Relaxed structures: LiMgSn

In LiMgSn, every Mg atom was replaced by Ca, Cd or In. Each began in the structure of LiMgSn, and the atoms and the lattice relaxed within its symmetry.

LiMgSn (P63/mmc), unstable to distortion according to a learned potential, relaxed in PBEsol (GPAW):
{"group": "P6_3/mmc", "cell": {"a": 4.893, "c": 6.233}, "sites": [["Li", "2a", 0, 0, 0], ["Mg", "2c", "1/3", "2/3", 0.25], ["Sn", "2d", "1/3", "2/3", 0.75]]}

LiCdSn (P63/mmc), held on the lattice of LiMgSn, relaxed in PBEsol (GPAW):
{"group": "P6_3/mmc", "cell": {"a": 4.893, "c": 6.233}, "sites": [["Cd", "2c", "1/3", "2/3", 0.25], ["Li", "2a", 0, 0, 0], ["Sn", "2d", "1/3", "2/3", 0.75]]}
